Relaxed structures: Y3Sc2InN6

One point defect at a time was put into Y3Sc2InN6: Sc-on-Y antisite (site 1 of 3); Y vacancy (site 2 of 3); Y-on-In antisite. The perfect cell has 48 atoms. Its lattice was held, and the atoms relaxed.

Y3Sc2InN6 (P4mm), relaxed in r2SCAN:
{"group": "P4mm", "cell": {"a": 3.364, "c": 14.138}, "sites": [["In", "1a", 0, 0, 0.6776], ["N", "1a", 0, 0, 0.1529], ["N", "1a", 0, 0, 0.5047], ["N", "1a", 0, 0, 0.8381], ["N", "1b", 0.5, 0.5, 0.3316], ["N", "1b", 0.5, 0.5, 0.6783], ["N", "1b", 0.5, 0.5, 0.989], ["Sc", "1a", 0, 0, 0.9912], ["Sc", "1b", 0.5, 0.5, 0.8366], ["Y", "1a", 0, 0, 0.333], ["Y", "1b", 0.5, 0.5, 0.1562], ["Y", "1b", 0.5, 0.5, 0.5109]]}

Y3Sc2InN6 (P4mm), relaxed in PBEsol:
{"group": "P4mm", "cell": {"a": 3.34, "c": 14.06}, "sites": [["In", "1a", 0, 0, 0.6777], ["N", "1a", 0, 0, 0.1527], ["N", "1a", 0, 0, 0.5026], ["N", "1a", 0, 0, 0.8387], ["N", "1b", 0.5, 0.5, 0.3308], ["N", "1b", 0.5, 0.5, 0.6779], ["N", "1b", 0.5, 0.5, 0.9895], ["Sc", "1a", 0, 0, 0.9922], ["Sc", "1b", 0.5, 0.5, 0.8375], ["Y", "1a", 0, 0, 0.3329], ["Y", "1b", 0.5, 0.5, 0.1568], ["Y", "1b", 0.5, 0.5, 0.5106]]}

Y3Sc2InN6 (P4mm), relaxed in r2SCAN+D3(BJ):
{"group": "P4mm", "cell": {"a": 3.352, "c": 14.088}, "sites": [["In", "1a", 0, 0, 0.6773], ["N", "1a", 0, 0, 0.1532], ["N", "1a", 0, 0, 0.5046], ["N", "1a", 0, 0, 0.838], ["N", "1b", 0.5, 0.5, 0.3317], ["N", "1b", 0.5, 0.5, 0.6782], ["N", "1b", 0.5, 0.5, 0.9891], ["Sc", "1a", 0, 0, 0.9913], ["Sc", "1b", 0.5, 0.5, 0.8365], ["Y", "1a", 0, 0, 0.3329], ["Y", "1b", 0.5, 0.5, 0.1564], ["Y", "1b", 0.5, 0.5, 0.5108]]}

A neutral Sc-on-Y antisite (site 1 of 3) in Y3Sc2InN6 (P4mm), 48-atom cell, relaxed in r2SCAN:
{"group": "I4mm", "cell": {"a": 6.728, "c": 28.277}, "sites": [["In", "8c", 0.2498, 0.2498, 0.911], ["N", "2a", 0, 0, 0.0857], ["N", "2a", 0, 0, 0.2548], ["N", "2a", 0, 0, 0.4107], ["N", "2a", 0, 0, 0.5879], ["N", "2a", 0, 0, 0.7532], ["N", "2a", 0, 0, 0.9106], ["N", "4b", 0, 0.5, 0.0844], ["N", "4b", 0, 0.5, 0.2551], ["N", "4b", 0, 0.5, 0.4108], ["N", "8c", 0.2446, 0.2446, 0.6735], ["N", "8c", 0.2493, 0.2493, 0.8305], ["N", "8c", 0.2497, 0.2497, 0.4981], ["Sc", "2a", 0, 0, 0.3308], ["Sc", "2a", 0, 0, 0.6726], ["Sc", "2a", 0, 0, 0.8312], ["Sc", "4b", 0, 0.5, 0.3312], ["Sc", "8c", 0.248, 0.248, 0.7535], ["Y", "2a", 0, 0, 0.1719], ["Y", "2a", 0, 0, 0.4941], ["Y", "2a", 0, 0, 0.995], ["Y", "4b", 0, 0.5, 0.1718], ["Y", "4b", 0, 0.5, 0.4951], ["Y", "8c", 0.2485, 0.2485, 0.5846]]}

A neutral Sc-on-Y antisite (site 1 of 3) in Y3Sc2InN6 (P4mm), 48-atom cell, relaxed in PBEsol:
{"group": "I4mm", "cell": {"a": 6.679, "c": 28.12}, "sites": [["In", "8c", 0.2498, 0.2498, 0.9109], ["N", "2a", 0, 0, 0.086], ["N", "2a", 0, 0, 0.2546], ["N", "2a", 0, 0, 0.4109], ["N", "2a", 0, 0, 0.5888], ["N", "2a", 0, 0, 0.7531], ["N", "2a", 0, 0, 0.9109], ["N", "4b", 0, 0.5, 0.0846], ["N", "4b", 0, 0.5, 0.2548], ["N", "4b", 0, 0.5, 0.411], ["N", "8c", 0.2446, 0.2446, 0.6735], ["N", "8c", 0.2494, 0.2494, 0.8301], ["N", "8c", 0.2496, 0.2496, 0.4992], ["Sc", "2a", 0, 0, 0.3304], ["Sc", "2a", 0, 0, 0.6721], ["Sc", "2a", 0, 0, 0.8306], ["Sc", "4b", 0, 0.5, 0.3308], ["Sc", "8c", 0.2479, 0.2479, 0.753], ["Y", "2a", 0, 0, 0.1716], ["Y", "2a", 0, 0, 0.4941], ["Y", "2a", 0, 0, 0.9951], ["Y", "4b", 0, 0.5, 0.1715], ["Y", "4b", 0, 0.5, 0.4953], ["Y", "8c", 0.2486, 0.2486, 0.5846]]}

A neutral Sc-on-Y antisite (site 1 of 3) in Y3Sc2InN6 (P4mm), 48-atom cell, relaxed in r2SCAN+D3(BJ):
{"group": "I4mm", "cell": {"a": 6.704, "c": 28.176}, "sites": [["In", "8c", 0.2498, 0.2498, 0.9111], ["N", "2a", 0, 0, 0.0856], ["N", "2a", 0, 0, 0.2547], ["N", "2a", 0, 0, 0.4108], ["N", "2a", 0, 0, 0.5878], ["N", "2a", 0, 0, 0.7531], ["N", "2a", 0, 0, 0.9107], ["N", "4b", 0, 0.5, 0.0843], ["N", "4b", 0, 0.5, 0.255], ["N", "4b", 0, 0.5, 0.4108], ["N", "8c", 0.2445, 0.2445, 0.6734], ["N", "8c", 0.2494, 0.2494, 0.8305], ["N", "8c", 0.2497, 0.2497, 0.4981], ["Sc", "2a", 0, 0, 0.3309], ["Sc", "2a", 0, 0, 0.6725], ["Sc", "2a", 0, 0, 0.8313], ["Sc", "4b", 0, 0.5, 0.3313], ["Sc", "8c", 0.248, 0.248, 0.7535], ["Y", "2a", 0, 0, 0.1718], ["Y", "2a", 0, 0, 0.4942], ["Y", "2a", 0, 0, 0.9951], ["Y", "4b", 0, 0.5, 0.1717], ["Y", "4b", 0, 0.5, 0.4951], ["Y", "8c", 0.2485, 0.2485, 0.5846]]}

A neutral Y vacancy (site 2 of 3) in Y3Sc2InN6 (P4mm), 48-atom cell, spin-polarized, relaxed in r2SCAN:
{"group": "I4mm", "cell": {"a": 6.728, "c": 28.277}, "sites": [["In", "2a", 0, 0, 0.1607], ["In", "2a", 0, 0, 0.6623], ["In", "4b", 0, 0.5, 0.1618], ["N", "2a", 0, 0, 0.0816], ["N", "2a", 0, 0, 0.2386], ["N", "2a", 0, 0, 0.4306], ["N", "2a", 0, 0, 0.5812], ["N", "2a", 0, 0, 0.746], ["N", "2a", 0, 0, 0.9246], ["N", "4b", 0, 0.5, 0.0808], ["N", "4b", 0, 0.5, 0.2485], ["N", "4b", 0, 0.5, 0.4225], ["N", "8c", 0.2357, 0.2357, 0.834], ["N", "8c", 0.2469, 0.2469, 0.6607], ["N", "8c", 0.2481, 0.2481, 0.0055], ["Sc", "2a", 0, 0, 0.0036], ["Sc", "2a", 0, 0, 0.5049], ["Sc", "4b", 0, 0.5, 0.0045], ["Sc", "8c", 0.2495, 0.2495, 0.582], ["Y", "2a", 0, 0, 0.8335], ["Y", "4b", 0, 0.5, 0.3335], ["Y", "8c", 0.2463, 0.2463, 0.4207], ["Y", "8c", 0.2468, 0.2468, 0.2461]]}

A neutral Y vacancy (site 2 of 3) in Y3Sc2InN6 (P4mm), 48-atom cell, spin-polarized, relaxed in PBEsol (doubtful):
{"group": "I4mm", "cell": {"a": 6.679, "c": 28.12}, "sites": [["In", "2a", 0, 0, 0.1606], ["In", "2a", 0, 0, 0.6625], ["In", "4b", 0, 0.5, 0.162], ["N", "2a", 0, 0, 0.0811], ["N", "2a", 0, 0, 0.2386], ["N", "2a", 0, 0, 0.4309], ["N", "2a", 0, 0, 0.5808], ["N", "2a", 0, 0, 0.7466], ["N", "2a", 0, 0, 0.9247], ["N", "4b", 0, 0.5, 0.0805], ["N", "4b", 0, 0.5, 0.2494], ["N", "4b", 0, 0.5, 0.4227], ["N", "8c", 0.2368, 0.2368, 0.8341], ["N", "8c", 0.2465, 0.2465, 0.6608], ["N", "8c", 0.2483, 0.2483, 0.0053], ["Sc", "2a", 0, 0, 0.0032], ["Sc", "2a", 0, 0, 0.5047], ["Sc", "4b", 0, 0.5, 0.004], ["Sc", "8c", 0.2497, 0.2497, 0.5818], ["Y", "2a", 0, 0, 0.8334], ["Y", "4b", 0, 0.5, 0.3335], ["Y", "8c", 0.2464, 0.2464, 0.4202], ["Y", "8c", 0.2467, 0.2467, 0.2466]]}

A neutral Y vacancy (site 2 of 3) in Y3Sc2InN6 (P4mm), 48-atom cell, spin-polarized, relaxed in r2SCAN+D3(BJ):
{"group": "I4mm", "cell": {"a": 6.704, "c": 28.176}, "sites": [["In", "2a", 0, 0, 0.1607], ["In", "2a", 0, 0, 0.6624], ["In", "4b", 0, 0.5, 0.1619], ["N", "2a", 0, 0, 0.0815], ["N", "2a", 0, 0, 0.2388], ["N", "2a", 0, 0, 0.4304], ["N", "2a", 0, 0, 0.5812], ["N", "2a", 0, 0, 0.7461], ["N", "2a", 0, 0, 0.9244], ["N", "4b", 0, 0.5, 0.0809], ["N", "4b", 0, 0.5, 0.2485], ["N", "4b", 0, 0.5, 0.4224], ["N", "8c", 0.2361, 0.2361, 0.8339], ["N", "8c", 0.247, 0.247, 0.6608], ["N", "8c", 0.2482, 0.2482, 0.0054], ["Sc", "2a", 0, 0, 0.0035], ["Sc", "2a", 0, 0, 0.5049], ["Sc", "4b", 0, 0.5, 0.0044], ["Sc", "8c", 0.2495, 0.2495, 0.582], ["Y", "2a", 0, 0, 0.8335], ["Y", "4b", 0, 0.5, 0.3335], ["Y", "8c", 0.2462, 0.2462, 0.4206], ["Y", "8c", 0.2467, 0.2467, 0.2462]]}

A neutral Y-on-In antisite in Y3Sc2InN6 (P4mm), 48-atom cell, relaxed in r2SCAN:
{"group": "I4mm", "cell": {"a": 6.728, "c": 28.277}, "sites": [["In", "2a", 0, 0, 0.6611], ["In", "4b", 0, 0.5, 0.1614], ["N", "2a", 0, 0, 0.08], ["N", "2a", 0, 0, 0.2472], ["N", "2a", 0, 0, 0.4234], ["N", "2a", 0, 0, 0.5797], ["N", "2a", 0, 0, 0.7493], ["N", "2a", 0, 0, 0.9231], ["N", "4b", 0, 0.5, 0.0806], ["N", "4b", 0, 0.5, 0.2483], ["N", "4b", 0, 0.5, 0.4234], ["N", "8c", 0.2476, 0.2476, 0.6609], ["N", "8c", 0.2498, 0.2498, 0.3344], ["N", "8c", 0.25, 0.25, 0.5051], ["Sc", "2a", 0, 0, 0.0041], ["Sc", "2a", 0, 0, 0.5037], ["Sc", "4b", 0, 0.5, 0.0041], ["Sc", "8c", 0.2476, 0.2476, 0.5809], ["Y", "2a", 0, 0, 0.1609], ["Y", "2a", 0, 0, 0.3338], ["Y", "2a", 0, 0, 0.8341], ["Y", "4b", 0, 0.5, 0.3339], ["Y", "8c", 0.2485, 0.2485, 0.7458], ["Y", "8c", 0.25, 0.25, 0.9218]]}

A neutral Y-on-In antisite in Y3Sc2InN6 (P4mm), 48-atom cell, relaxed in PBEsol:
{"group": "I4mm", "cell": {"a": 6.679, "c": 28.12}, "sites": [["In", "2a", 0, 0, 0.6611], ["In", "4b", 0, 0.5, 0.1614], ["N", "2a", 0, 0, 0.08], ["N", "2a", 0, 0, 0.2475], ["N", "2a", 0, 0, 0.4233], ["N", "2a", 0, 0, 0.5794], ["N", "2a", 0, 0, 0.7502], ["N", "2a", 0, 0, 0.9231], ["N", "4b", 0, 0.5, 0.0803], ["N", "4b", 0, 0.5, 0.2494], ["N", "4b", 0, 0.5, 0.4235], ["N", "8c", 0.2481, 0.2481, 0.6612], ["N", "8c", 0.2497, 0.2497, 0.3347], ["N", "8c", 0.2499, 0.2499, 0.0049], ["Sc", "2a", 0, 0, 0.0037], ["Sc", "2a", 0, 0, 0.5033], ["Sc", "4b", 0, 0.5, 0.0037], ["Sc", "8c", 0.2477, 0.2477, 0.5806], ["Y", "2a", 0, 0, 0.1609], ["Y", "2a", 0, 0, 0.3337], ["Y", "2a", 0, 0, 0.8342], ["Y", "4b", 0, 0.5, 0.3339], ["Y", "8c", 0.2485, 0.2485, 0.7459], ["Y", "8c", 0.25, 0.25, 0.9215]]}

A neutral Y-on-In antisite in Y3Sc2InN6 (P4mm), 48-atom cell, relaxed in r2SCAN+D3(BJ):
{"group": "I4mm", "cell": {"a": 6.704, "c": 28.176}, "sites": [["In", "2a", 0, 0, 0.6612], ["In", "4b", 0, 0.5, 0.1615], ["N", "2a", 0, 0, 0.0801], ["N", "2a", 0, 0, 0.2473], ["N", "2a", 0, 0, 0.4232], ["N", "2a", 0, 0, 0.5798], ["N", "2a", 0, 0, 0.7493], ["N", "2a", 0, 0, 0.923], ["N", "4b", 0, 0.5, 0.0807], ["N", "4b", 0, 0.5, 0.2483], ["N", "4b", 0, 0.5, 0.4233], ["N", "8c", 0.2476, 0.2476, 0.661], ["N", "8c", 0.2498, 0.2498, 0.3344], ["N", "8c", 0.25, 0.25, 0.5051], ["Sc", "2a", 0, 0, 0.0041], ["Sc", "2a", 0, 0, 0.5036], ["Sc", "4b", 0, 0.5, 0.0041], ["Sc", "8c", 0.2476, 0.2476, 0.581], ["Y", "2a", 0, 0, 0.161], ["Y", "2a", 0, 0, 0.3338], ["Y", "2a", 0, 0, 0.8342], ["Y", "4b", 0, 0.5, 0.3339], ["Y", "8c", 0.2485, 0.2485, 0.7458], ["Y", "8c", 0.25, 0.25, 0.9217]]}
